Relaxed structures: V2GaC

In V2GaC, one V atom in 16 was replaced by Mn, Nb or Mo. All runs used one cell of 32 atoms, in which the atoms and the lattice relaxed.

Mn substituting for V in V2GaC (P63/mmc), 1 in 16, spin-polarized, relaxed in r2SCAN:
{"group": "P3m1", "cell": {"a": 5.84, "c": 12.762}, "sites": [["C", "1b", "1/3", "2/3", 0.5008], ["C", "1b", "1/3", "2/3", 0.9999], ["C", "3d", 0.3336, 0.1668, 0.9999], ["C", "3d", 0.3375, 0.1687, 0.4994], ["Ga", "1a", 0, 0, 0.2502], ["Ga", "1c", "2/3", "1/3", 0.7493], ["Ga", "3d", 0.0014, 0.5007, 0.2501], ["Ga", "3d", 0.165, 0.33, 0.7499], ["Mn", "1a", 0, 0, 0.587], ["V", "1a", 0, 0, 0.9145], ["V", "1c", "2/3", "1/3", 0.0862], ["V", "1c", "2/3", "1/3", 0.4128], ["V", "3d", 0.0005, 0.5002, 0.5862], ["V", "3d", 0.1664, 0.3328, 0.4149], ["V", "3d", 0.1666, 0.3332, 0.0859], ["V", "3d", 0.5001, 0.0002, 0.9136]]}

Mn substituting for V in V2GaC (P63/mmc), 1 in 16, spin-polarized, relaxed in PBEsol:
{"group": "P3m1", "cell": {"a": 5.795, "c": 12.659}, "sites": [["C", "1b", "1/3", "2/3", 0.5009], ["C", "1b", "1/3", "2/3", 0.9993], ["C", "3d", 0.3337, 0.1668, 0.5019], ["C", "3d", 0.3342, 0.1671, 0.9995], ["Ga", "1a", 0, 0, 0.2503], ["Ga", "1c", "2/3", "1/3", 0.7496], ["Ga", "3d", 0.0002, 0.5001, 0.2507], ["Ga", "3d", 0.1624, 0.3248, 0.7479], ["Mn", "1a", 0, 0, 0.5824], ["V", "1a", 0, 0, 0.915], ["V", "1c", "2/3", "1/3", 0.0857], ["V", "1c", "2/3", "1/3", 0.4145], ["V", "3d", 0.0002, 0.5001, 0.9125], ["V", "3d", 0.0013, 0.5007, 0.5871], ["V", "3d", 0.1666, 0.3331, 0.4154], ["V", "3d", 0.1668, 0.3337, 0.0858]]}

Mn substituting for V in V2GaC (P63/mmc), 1 in 16, spin-polarized, relaxed in r2SCAN+rVV10:
{"group": "P3m1", "cell": {"a": 5.823, "c": 12.733}, "sites": [["C", "1b", "1/3", "2/3", 0.5007], ["C", "1b", "1/3", "2/3", 0.9998], ["C", "3d", 0.3337, 0.1668, 0.9998], ["C", "3d", 0.3372, 0.1686, 0.4996], ["Ga", "1a", 0, 0, 0.2502], ["Ga", "1c", "2/3", "1/3", 0.7493], ["Ga", "3d", 0.0013, 0.5007, 0.2502], ["Ga", "3d", 0.1648, 0.3297, 0.7498], ["Mn", "1a", 0, 0, 0.5872], ["V", "1a", 0, 0, 0.9141], ["V", "1c", "2/3", "1/3", 0.0865], ["V", "1c", "2/3", "1/3", 0.4126], ["V", "3d", 0.0005, 0.5003, 0.5865], ["V", "3d", 0.1664, 0.3328, 0.4146], ["V", "3d", 0.1666, 0.3332, 0.0862], ["V", "3d", 0.5001, 0.0002, 0.9132]]}

Nb substituting for V in V2GaC (P63/mmc), 1 in 16, relaxed in r2SCAN:
{"group": "P3m1", "cell": {"a": 5.867, "c": 12.829}, "sites": [["C", "1b", "1/3", "2/3", 0.0013], ["C", "1b", "1/3", "2/3", 0.4987], ["C", "3d", 0.3323, 0.1662, 0.0009], ["C", "3d", 0.3395, 0.1697, 0.4957], ["Ga", "1a", 0, 0, 0.2494], ["Ga", "1c", "2/3", "1/3", 0.75], ["Ga", "3d", 0.0012, 0.5006, 0.2489], ["Ga", "3d", 0.1739, 0.3477, 0.7542], ["Nb", "1a", 0, 0, 0.5929], ["V", "1a", 0, 0, 0.9135], ["V", "1c", "2/3", "1/3", 0.0865], ["V", "1c", "2/3", "1/3", 0.4108], ["V", "3d", 0.1663, 0.3326, 0.086], ["V", "3d", 0.1673, 0.3346, 0.4121], ["V", "3d", 0.5002, 0.0005, 0.5844], ["V", "3d", 0.5004, 0.0008, 0.9168]]}

Nb substituting for V in V2GaC (P63/mmc), 1 in 16, relaxed in PBEsol:
{"group": "P3m1", "cell": {"a": 5.834, "c": 12.768}, "sites": [["C", "1b", "1/3", "2/3", 0.0013], ["C", "1b", "1/3", "2/3", 0.4988], ["C", "3d", 0.3324, 0.1662, 0.0009], ["C", "3d", 0.3395, 0.1697, 0.4958], ["Ga", "1a", 0, 0, 0.2495], ["Ga", "1c", "2/3", "1/3", 0.7501], ["Ga", "3d", 0.0012, 0.5006, 0.2489], ["Ga", "3d", 0.1734, 0.3469, 0.7542], ["Nb", "1a", 0, 0, 0.5925], ["V", "1a", 0, 0, 0.9139], ["V", "1c", "2/3", "1/3", 0.0864], ["V", "1c", "2/3", "1/3", 0.4107], ["V", "3d", 0.1664, 0.3327, 0.0859], ["V", "3d", 0.1673, 0.3346, 0.4123], ["V", "3d", 0.5003, 0.0006, 0.5842], ["V", "3d", 0.5004, 0.0007, 0.9168]]}

Nb substituting for V in V2GaC (P63/mmc), 1 in 16, relaxed in r2SCAN+rVV10:
{"group": "P3m1", "cell": {"a": 5.851, "c": 12.803}, "sites": [["C", "1b", "1/3", "2/3", 0.0013], ["C", "1b", "1/3", "2/3", 0.4988], ["C", "3d", 0.3323, 0.1662, 0.0009], ["C", "3d", 0.3395, 0.1698, 0.4956], ["Ga", "1a", 0, 0, 0.2494], ["Ga", "1c", "2/3", "1/3", 0.7501], ["Ga", "3d", 0.0012, 0.5006, 0.2489], ["Ga", "3d", 0.1739, 0.3478, 0.7542], ["Nb", "1a", 0, 0, 0.5931], ["V", "1a", 0, 0, 0.9132], ["V", "1c", "2/3", "1/3", 0.0868], ["V", "1c", "2/3", "1/3", 0.4104], ["V", "3d", 0.1663, 0.3326, 0.0863], ["V", "3d", 0.1673, 0.3346, 0.4118], ["V", "3d", 0.5003, 0.0005, 0.5848], ["V", "3d", 0.5004, 0.0009, 0.9165]]}

Nb substituting for V in V2GaC (P63/mmc), 1 in 16, relaxed in HSEsol:
{"group": "P3m1", "cell": {"a": 5.791, "c": 12.682}, "sites": [["C", "1b", "1/3", "2/3", 0.0012], ["C", "1b", "1/3", "2/3", 0.4987], ["C", "3d", 0.3322, 0.1661, 0.001], ["C", "3d", 0.34, 0.17, 0.4954], ["Ga", "1a", 0, 0, 0.2496], ["Ga", "1c", "2/3", "1/3", 0.7497], ["Ga", "3d", 0.0011, 0.5005, 0.2489], ["Ga", "3d", 0.1736, 0.3471, 0.7545], ["Nb", "1a", 0, 0, 0.5925], ["V", "1a", 0, 0, 0.9143], ["V", "1c", "2/3", "1/3", 0.0861], ["V", "1c", "2/3", "1/3", 0.411], ["V", "3d", 0.1663, 0.3327, 0.0856], ["V", "3d", 0.1673, 0.3346, 0.4127], ["V", "3d", 0.5003, 0.0007, 0.5835], ["V", "3d", 0.5006, 0.0012, 0.9173]]}

Nb substituting for V in V2GaC (P63/mmc), 1 in 16, relaxed in HSE06:
{"group": "P3m1", "cell": {"a": 5.834, "c": 12.781}, "sites": [["C", "1b", "1/3", "2/3", 0.0011], ["C", "1b", "1/3", "2/3", 0.4987], ["C", "3d", 0.3322, 0.1661, 0.001], ["C", "3d", 0.3399, 0.1699, 0.4955], ["Ga", "1a", 0, 0, 0.2496], ["Ga", "1c", "2/3", "1/3", 0.7496], ["Ga", "3d", 0.001, 0.5005, 0.249], ["Ga", "3d", 0.1733, 0.3466, 0.7544], ["Nb", "1a", 0, 0, 0.5921], ["V", "1a", 0, 0, 0.9148], ["V", "1c", "2/3", "1/3", 0.0857], ["V", "1c", "2/3", "1/3", 0.4117], ["V", "3d", 0.1664, 0.3327, 0.0851], ["V", "3d", 0.1673, 0.3345, 0.4132], ["V", "3d", 0.5003, 0.0005, 0.5831], ["V", "3d", 0.5006, 0.0013, 0.9177]]}

Mo substituting for V in V2GaC (P63/mmc), 1 in 16, relaxed in r2SCAN:
{"group": "P3m1", "cell": {"a": 5.856, "c": 12.787}, "sites": [["C", "1b", "1/3", "2/3", 0.0006], ["C", "1b", "1/3", "2/3", 0.4993], ["C", "3d", 0.3331, 0.1665, 0.0006], ["C", "3d", 0.3392, 0.1696, 0.4973], ["Ga", "1a", 0, 0, 0.2497], ["Ga", "1c", "2/3", "1/3", 0.7507], ["Ga", "3d", 0.0013, 0.5006, 0.2495], ["Ga", "3d", 0.1705, 0.3409, 0.752], ["Mo", "1a", 0, 0, 0.5902], ["V", "1a", 0, 0, 0.9146], ["V", "1c", "2/3", "1/3", 0.0862], ["V", "1c", "2/3", "1/3", 0.4116], ["V", "3d", 0.0004, 0.5002, 0.5852], ["V", "3d", 0.1666, 0.3332, 0.086], ["V", "3d", 0.1671, 0.3343, 0.4132], ["V", "3d", 0.5002, 0.0003, 0.9153]]}

Mo substituting for V in V2GaC (P63/mmc), 1 in 16, relaxed in PBEsol:
{"group": "P3m1", "cell": {"a": 5.82, "c": 12.731}, "sites": [["C", "1b", "1/3", "2/3", 0.0006], ["C", "1b", "1/3", "2/3", 0.4993], ["C", "3d", 0.3331, 0.1666, 0.0006], ["C", "3d", 0.3391, 0.1695, 0.4974], ["Ga", "1a", 0, 0, 0.2497], ["Ga", "1c", "2/3", "1/3", 0.7506], ["Ga", "3d", 0.0012, 0.5006, 0.2494], ["Ga", "3d", 0.1702, 0.3403, 0.7521], ["Mo", "1a", 0, 0, 0.5898], ["V", "1a", 0, 0, 0.9147], ["V", "1c", "2/3", "1/3", 0.0861], ["V", "1c", "2/3", "1/3", 0.4115], ["V", "3d", 0.0003, 0.5001, 0.5852], ["V", "3d", 0.1666, 0.3332, 0.0859], ["V", "3d", 0.1672, 0.3345, 0.4132], ["V", "3d", 0.5001, 0.0003, 0.9153]]}

Mo substituting for V in V2GaC (P63/mmc), 1 in 16, relaxed in r2SCAN+rVV10:
{"group": "P3m1", "cell": {"a": 5.839, "c": 12.763}, "sites": [["C", "1b", "1/3", "2/3", 0.0006], ["C", "1b", "1/3", "2/3", 0.4993], ["C", "3d", 0.3331, 0.1665, 0.0006], ["C", "3d", 0.3392, 0.1696, 0.4973], ["Ga", "1a", 0, 0, 0.2497], ["Ga", "1c", "2/3", "1/3", 0.7506], ["Ga", "3d", 0.0013, 0.5006, 0.2495], ["Ga", "3d", 0.1705, 0.341, 0.7521], ["Mo", "1a", 0, 0, 0.5904], ["V", "1a", 0, 0, 0.9142], ["V", "1c", "2/3", "1/3", 0.0866], ["V", "1c", "2/3", "1/3", 0.4113], ["V", "3d", 0.0003, 0.5002, 0.5855], ["V", "3d", 0.1666, 0.3331, 0.0863], ["V", "3d", 0.1671, 0.3343, 0.4129], ["V", "3d", 0.5002, 0.0004, 0.915]]}

Mo substituting for V in V2GaC (P63/mmc), 1 in 16, relaxed in HSEsol:
{"group": "P3m1", "cell": {"a": 5.781, "c": 12.631}, "sites": [["C", "1b", "1/3", "2/3", 0.0007], ["C", "1b", "1/3", "2/3", 0.4993], ["C", "3d", 0.3331, 0.1666, 0.0007], ["C", "3d", 0.3401, 0.17, 0.497], ["Ga", "1a", 0, 0, 0.2497], ["Ga", "1c", "2/3", "1/3", 0.7507], ["Ga", "3d", 0.0015, 0.5007, 0.2495], ["Ga", "3d", 0.1704, 0.3407, 0.7521], ["Mo", "1a", 0, 0, 0.59], ["V", "1a", 0, 0, 0.9154], ["V", "1c", "2/3", "1/3", 0.0858], ["V", "1c", "2/3", "1/3", 0.4115], ["V", "3d", 0.0002, 0.5001, 0.5846], ["V", "3d", 0.1666, 0.3333, 0.0855], ["V", "3d", 0.1671, 0.3342, 0.4137], ["V", "3d", 0.5002, 0.0003, 0.9158]]}

Mo substituting for V in V2GaC (P63/mmc), 1 in 16, relaxed in HSE06:
{"group": "P3m1", "cell": {"a": 5.823, "c": 12.727}, "sites": [["C", "1b", "1/3", "2/3", 0.0006], ["C", "1b", "1/3", "2/3", 0.4993], ["C", "3d", 0.3332, 0.1666, 0.0007], ["C", "3d", 0.34, 0.17, 0.4971], ["Ga", "1a", 0, 0, 0.2497], ["Ga", "1c", "2/3", "1/3", 0.7507], ["Ga", "3d", 0.0014, 0.5007, 0.2496], ["Ga", "3d", 0.1701, 0.3403, 0.752], ["Mo", "1a", 0, 0, 0.5896], ["V", "1a", 0, 0, 0.9159], ["V", "1c", "2/3", "1/3", 0.0854], ["V", "1c", "2/3", "1/3", 0.4119], ["V", "3d", 0.0002, 0.5001, 0.5842], ["V", "3d", 0.1667, 0.3333, 0.0851], ["V", "3d", 0.1671, 0.3342, 0.4141], ["V", "3d", 0.5002, 0.0003, 0.9162]]}
